Relaxed structures: Ga6Al2Se5S3

Hydrostatic pressure was applied to Ga6Al2Se5S3. The atoms and the lattice relaxed at each pressure.

Ga6Al2Se5S3 (P3m1), relaxed in rev-vdW-DF2 (VASP):
{"group": "P3m1", "cell": {"a": 3.712, "c": 31.807}, "sites": [["Al", "1a", 0, 0, 0.9682], ["Al", "1b", "1/3", "2/3", 0.2085], ["Ga", "1a", 0, 0, 0.0469], ["Ga", "1a", 0, 0, 0.4585], ["Ga", "1a", 0, 0, 0.5354], ["Ga", "1b", "1/3", "2/3", 0.2872], ["Ga", "1c", "2/3", "1/3", 0.7131], ["Ga", "1c", "2/3", "1/3", 0.79], ["S", "1a", 0, 0, 0.1776], ["S", "1a", 0, 0, 0.3205], ["S", "1c", "2/3", "1/3", 0.0801], ["Se", "1a", 0, 0, 0.6751], ["Se", "1a", 0, 0, 0.8284], ["Se", "1b", "1/3", "2/3", 0.4205], ["Se", "1b", "1/3", "2/3", 0.5738], ["Se", "1c", "2/3", "1/3", 0.9311]]}

Ga6Al2Se5S3 (P3m1), relaxed in r2SCAN+D3(BJ) (VASP):
{"group": "P3m1", "cell": {"a": 3.683, "c": 31.822}, "sites": [["Al", "1a", 0, 0, 0.968], ["Al", "1b", "1/3", "2/3", 0.2089], ["Ga", "1a", 0, 0, 0.0462], ["Ga", "1a", 0, 0, 0.4595], ["Ga", "1a", 0, 0, 0.5358], ["Ga", "1b", "1/3", "2/3", 0.2871], ["Ga", "1c", "2/3", "1/3", 0.713], ["Ga", "1c", "2/3", "1/3", 0.7893], ["S", "1a", 0, 0, 0.1786], ["S", "1a", 0, 0, 0.3197], ["S", "1c", "2/3", "1/3", 0.0788], ["Se", "1a", 0, 0, 0.6759], ["Se", "1a", 0, 0, 0.8268], ["Se", "1b", "1/3", "2/3", 0.4223], ["Se", "1b", "1/3", "2/3", 0.5732], ["Se", "1c", "2/3", "1/3", 0.9318]]}

Ga6Al2Se5S3 (P3m1), relaxed in LDA (GPAW):
{"group": "P3m1", "cell": {"a": 3.653, "c": 31.152}, "sites": [["Al", "1a", 0, 0, 0.9675], ["Al", "1b", "1/3", "2/3", "5/24"], ["Ga", "1a", 0, 0, 0.0471], ["Ga", "1a", 0, 0, 0.4587], ["Ga", "1a", 0, 0, 0.536], ["Ga", "1b", "1/3", "2/3", 0.2879], ["Ga", "1c", "2/3", "1/3", 0.7124], ["Ga", "1c", "2/3", "1/3", 0.7898], ["S", "1a", 0, 0, 0.1767], ["S", "1a", 0, 0, 0.3219], ["S", "1c", "2/3", "1/3", 0.0811], ["Se", "1a", 0, 0, 0.6739], ["Se", "1a", 0, 0, 0.8287], ["Se", "1b", "1/3", "2/3", 0.4201], ["Se", "1b", "1/3", "2/3", 0.5749], ["Se", "1c", "2/3", "1/3", 0.9298]]}

Ga6Al2Se5S3 (P3m1), at 1 GPa, relaxed in HSE06+D3 (VASP):
{"group": "P3m1", "cell": {"a": 3.666, "c": 31.583}, "sites": [["Al", "1a", 0, 0, 0.9678], ["Al", "1b", "1/3", "2/3", 0.2088], ["Ga", "1a", 0, 0, 0.0467], ["Ga", "1a", 0, 0, 0.4586], ["Ga", "1a", 0, 0, 0.5357], ["Ga", "1b", "1/3", "2/3", 0.2877], ["Ga", "1c", "2/3", "1/3", 0.7128], ["Ga", "1c", "2/3", "1/3", 0.79], ["S", "1a", 0, 0, 0.1781], ["S", "1a", 0, 0, 0.3204], ["S", "1c", "2/3", "1/3", 0.0795], ["Se", "1a", 0, 0, 0.6753], ["Se", "1a", 0, 0, 0.8278], ["Se", "1b", "1/3", "2/3", 0.4211], ["Se", "1b", "1/3", "2/3", 0.5736], ["Se", "1c", "2/3", "1/3", 0.9311]]}

Ga6Al2Se5S3 (P3m1), at 1 GPa, relaxed in rev-vdW-DF2 (VASP):
{"group": "P3m1", "cell": {"a": 3.691, "c": 31.191}, "sites": [["Al", "1a", 0, 0, 0.9679], ["Al", "1b", "1/3", "2/3", 0.2079], ["Ga", "1a", 0, 0, 0.0478], ["Ga", "1a", 0, 0, 0.4578], ["Ga", "1a", 0, 0, 0.5359], ["Ga", "1b", "1/3", "2/3", 0.2878], ["Ga", "1c", "2/3", "1/3", 0.7123], ["Ga", "1c", "2/3", "1/3", 0.7905], ["S", "1a", 0, 0, 0.1763], ["S", "1a", 0, 0, 0.3218], ["S", "1c", "2/3", "1/3", 0.0818], ["Se", "1a", 0, 0, 0.6735], ["Se", "1a", 0, 0, 0.8297], ["Se", "1b", "1/3", "2/3", 0.419], ["Se", "1b", "1/3", "2/3", 0.5752], ["Se", "1c", "2/3", "1/3", 0.9299]]}

Ga6Al2Se5S3 (P3m1), at 1 GPa, relaxed in r2SCAN+D3(BJ) (VASP):
{"group": "P3m1", "cell": {"a": 3.664, "c": 31.193}, "sites": [["Al", "1a", 0, 0, 0.9678], ["Al", "1b", "1/3", "2/3", 0.2079], ["Ga", "1a", 0, 0, 0.0472], ["Ga", "1a", 0, 0, 0.4582], ["Ga", "1a", 0, 0, 0.5357], ["Ga", "1b", "1/3", "2/3", 0.2874], ["Ga", "1c", "2/3", "1/3", 0.7131], ["Ga", "1c", "2/3", "1/3", 0.7906], ["S", "1a", 0, 0, 0.177], ["S", "1a", 0, 0, 0.3207], ["S", "1c", "2/3", "1/3", 0.0805], ["Se", "1a", 0, 0, 0.675], ["Se", "1a", 0, 0, 0.8289], ["Se", "1b", "1/3", "2/3", 0.4202], ["Se", "1b", "1/3", "2/3", 0.5741], ["Se", "1c", "2/3", "1/3", 0.9307]]}

Ga6Al2Se5S3 (P3m1), at 2 GPa, relaxed in HSE06+D3 (VASP):
{"group": "P3m1", "cell": {"a": 3.648, "c": 31.033}, "sites": [["Al", "1a", 0, 0, 0.9674], ["Al", "1b", "1/3", "2/3", 0.2083], ["Ga", "1a", 0, 0, 0.0474], ["Ga", "1a", 0, 0, 0.458], ["Ga", "1a", 0, 0, 0.5362], ["Ga", "1b", "1/3", "2/3", 0.2883], ["Ga", "1c", "2/3", "1/3", 0.7121], ["Ga", "1c", "2/3", "1/3", 0.7903], ["S", "1a", 0, 0, 0.177], ["S", "1a", 0, 0, 0.3217], ["S", "1c", "2/3", "1/3", 0.0808], ["Se", "1a", 0, 0, 0.6739], ["Se", "1a", 0, 0, 0.829], ["Se", "1b", "1/3", "2/3", 0.4198], ["Se", "1b", "1/3", "2/3", 0.5748], ["Se", "1c", "2/3", "1/3", 0.93]]}

Ga6Al2Se5S3 (P3m1), at 2 GPa, relaxed in rev-vdW-DF2 (VASP):
{"group": "P3m1", "cell": {"a": 3.671, "c": 30.764}, "sites": [["Al", "1a", 0, 0, 0.9676], ["Al", "1b", "1/3", "2/3", 0.2075], ["Ga", "1a", 0, 0, 0.0482], ["Ga", "1a", 0, 0, 0.4575], ["Ga", "1a", 0, 0, 0.5363], ["Ga", "1b", "1/3", "2/3", 0.2881], ["Ga", "1c", "2/3", "1/3", 0.7119], ["Ga", "1c", "2/3", "1/3", 0.7908], ["S", "1a", 0, 0, 0.1754], ["S", "1a", 0, 0, 0.3227], ["S", "1c", "2/3", "1/3", 0.0828], ["Se", "1a", 0, 0, 0.6724], ["Se", "1a", 0, 0, 0.8307], ["Se", "1b", "1/3", "2/3", 0.418], ["Se", "1b", "1/3", "2/3", 0.5762], ["Se", "1c", "2/3", "1/3", 0.929]]}

Ga6Al2Se5S3 (P3m1), at 2 GPa, relaxed in r2SCAN+D3(BJ) (VASP):
{"group": "P3m1", "cell": {"a": 3.646, "c": 30.754}, "sites": [["Al", "1a", 0, 0, 0.9674], ["Al", "1b", "1/3", "2/3", 0.2077], ["Ga", "1a", 0, 0, 0.0476], ["Ga", "1a", 0, 0, 0.4579], ["Ga", "1a", 0, 0, 0.5361], ["Ga", "1b", "1/3", "2/3", 0.288], ["Ga", "1c", "2/3", "1/3", 0.7124], ["Ga", "1c", "2/3", "1/3", 0.7906], ["S", "1a", 0, 0, 0.1763], ["S", "1a", 0, 0, 0.3219], ["S", "1c", "2/3", "1/3", 0.0815], ["Se", "1a", 0, 0, 0.6738], ["Se", "1a", 0, 0, 0.8296], ["Se", "1b", "1/3", "2/3", 0.4192], ["Se", "1b", "1/3", "2/3", 0.5751], ["Se", "1c", "2/3", "1/3", 0.9297]]}

Ga6Al2Se5S3 (P3m1), at 3 GPa, relaxed in HSE06+D3 (VASP):
{"group": "P3m1", "cell": {"a": 3.63, "c": 30.644}, "sites": [["Al", "1a", 0, 0, 0.9671], ["Al", "1b", "1/3", "2/3", 0.2079], ["Ga", "1a", 0, 0, 0.0479], ["Ga", "1a", 0, 0, 0.4576], ["Ga", "1a", 0, 0, 0.5365], ["Ga", "1b", "1/3", "2/3", 0.2887], ["Ga", "1c", "2/3", "1/3", 0.7117], ["Ga", "1c", "2/3", "1/3", 0.7906], ["S", "1a", 0, 0, 0.1761], ["S", "1a", 0, 0, 0.3226], ["S", "1c", "2/3", "1/3", 0.0818], ["Se", "1a", 0, 0, 0.6729], ["Se", "1a", 0, 0, 0.8298], ["Se", "1b", "1/3", "2/3", 0.4188], ["Se", "1b", "1/3", "2/3", 0.5757], ["Se", "1c", "2/3", "1/3", 0.9291]]}

Ga6Al2Se5S3 (P3m1), at 3 GPa, relaxed in rev-vdW-DF2 (VASP):
{"group": "P3m1", "cell": {"a": 3.652, "c": 30.444}, "sites": [["Al", "1a", 0, 0, 0.9673], ["Al", "1b", "1/3", "2/3", 0.2072], ["Ga", "1a", 0, 0, 0.0485], ["Ga", "1a", 0, 0, 0.4573], ["Ga", "1a", 0, 0, 0.5366], ["Ga", "1b", "1/3", "2/3", 0.2884], ["Ga", "1c", "2/3", "1/3", 0.7117], ["Ga", "1c", "2/3", "1/3", 0.791], ["S", "1a", 0, 0, 0.1746], ["S", "1a", 0, 0, 0.3234], ["S", "1c", "2/3", "1/3", 0.0835], ["Se", "1a", 0, 0, 0.6717], ["Se", "1a", 0, 0, 0.8314], ["Se", "1b", "1/3", "2/3", 0.4173], ["Se", "1b", "1/3", "2/3", 0.577], ["Se", "1c", "2/3", "1/3", 0.9282]]}

Ga6Al2Se5S3 (P3m1), at 3 GPa, relaxed in r2SCAN+D3(BJ) (VASP):
{"group": "P3m1", "cell": {"a": 3.63, "c": 30.445}, "sites": [["Al", "1a", 0, 0, 0.9673], ["Al", "1b", "1/3", "2/3", 0.2075], ["Ga", "1a", 0, 0, 0.0481], ["Ga", "1a", 0, 0, 0.4576], ["Ga", "1a", 0, 0, 0.5363], ["Ga", "1b", "1/3", "2/3", 0.2883], ["Ga", "1c", "2/3", "1/3", 0.7119], ["Ga", "1c", "2/3", "1/3", 0.7907], ["S", "1a", 0, 0, 0.1757], ["S", "1a", 0, 0, 0.3226], ["S", "1c", "2/3", "1/3", 0.0824], ["Se", "1a", 0, 0, 0.6729], ["Se", "1a", 0, 0, 0.8302], ["Se", "1b", "1/3", "2/3", 0.4185], ["Se", "1b", "1/3", "2/3", 0.5758], ["Se", "1c", "2/3", "1/3", 0.9291]]}

Ga6Al2Se5S3 (P3m1), at 4 GPa, relaxed in HSE06+D3 (VASP):
{"group": "P3m1", "cell": {"a": 3.615, "c": 30.347}, "sites": [["Al", "1a", 0, 0, 0.9668], ["Al", "1b", "1/3", "2/3", 0.2072], ["Ga", "1a", 0, 0, 0.048], ["Ga", "1a", 0, 0, 0.4574], ["Ga", "1a", 0, 0, 0.5368], ["Ga", "1b", "1/3", "2/3", 0.2886], ["Ga", "1c", "2/3", "1/3", 0.7119], ["Ga", "1c", "2/3", "1/3", 0.7914], ["S", "1a", 0, 0, 0.175], ["S", "1a", 0, 0, 0.3229], ["S", "1c", "2/3", "1/3", 0.0823], ["Se", "1a", 0, 0, 0.6726], ["Se", "1a", 0, 0, 0.831], ["Se", "1b", "1/3", "2/3", 0.418], ["Se", "1b", "1/3", "2/3", 0.5765], ["Se", "1c", "2/3", "1/3", 0.9284]]}

Ga6Al2Se5S3 (P3m1), at 4 GPa, relaxed in rev-vdW-DF2 (VASP):
{"group": "P3m1", "cell": {"a": 3.634, "c": 30.183}, "sites": [["Al", "1a", 0, 0, 0.9671], ["Al", "1b", "1/3", "2/3", 0.2069], ["Ga", "1a", 0, 0, 0.0487], ["Ga", "1a", 0, 0, 0.4571], ["Ga", "1a", 0, 0, 0.5368], ["Ga", "1b", "1/3", "2/3", 0.2885], ["Ga", "1c", "2/3", "1/3", 0.7115], ["Ga", "1c", "2/3", "1/3", 0.7912], ["S", "1a", 0, 0, 0.174], ["S", "1a", 0, 0, 0.324], ["S", "1c", "2/3", "1/3", 0.0841], ["Se", "1a", 0, 0, 0.6711], ["Se", "1a", 0, 0, 0.8321], ["Se", "1b", "1/3", "2/3", 0.4167], ["Se", "1b", "1/3", "2/3", 0.5777], ["Se", "1c", "2/3", "1/3", 0.9276]]}

Ga6Al2Se5S3 (P3m1), at 4 GPa, relaxed in r2SCAN+D3(BJ) (VASP):
{"group": "P3m1", "cell": {"a": 3.614, "c": 30.184}, "sites": [["Al", "1a", 0, 0, 0.9671], ["Al", "1b", "1/3", "2/3", 0.2071], ["Ga", "1a", 0, 0, 0.0483], ["Ga", "1a", 0, 0, 0.4574], ["Ga", "1a", 0, 0, 0.5366], ["Ga", "1b", "1/3", "2/3", 0.2883], ["Ga", "1c", "2/3", "1/3", 0.7119], ["Ga", "1c", "2/3", "1/3", 0.791], ["S", "1a", 0, 0, 0.175], ["S", "1a", 0, 0, 0.323], ["S", "1c", "2/3", "1/3", 0.083], ["Se", "1a", 0, 0, 0.6724], ["Se", "1a", 0, 0, 0.8309], ["Se", "1b", "1/3", "2/3", 0.4179], ["Se", "1b", "1/3", "2/3", 0.5765], ["Se", "1c", "2/3", "1/3", 0.9286]]}

Ga6Al2Se5S3 (P3m1), at 4 GPa, relaxed in LDA (GPAW):
{"group": "P3m1", "cell": {"a": 3.586, "c": 29.685}, "sites": [["Al", "1a", 0, 0, 0.9666], ["Al", "1b", "1/3", "2/3", 0.2067], ["Ga", "1a", 0, 0, 0.0489], ["Ga", "1a", 0, 0, 0.4572], ["Ga", "1a", 0, 0, 0.5372], ["Ga", "1b", "1/3", "2/3", 0.289], ["Ga", "1c", "2/3", "1/3", 0.711], ["Ga", "1c", "2/3", "1/3", 0.7911], ["S", "1a", 0, 0, 0.1731], ["S", "1a", 0, 0, 0.3252], ["S", "1c", "2/3", "1/3", 0.085], ["Se", "1a", 0, 0, 0.6702], ["Se", "1a", 0, 0, 0.8323], ["Se", "1b", "1/3", "2/3", 0.4164], ["Se", "1b", "1/3", "2/3", 0.5785], ["Se", "1c", "2/3", "1/3", 0.9265]]}
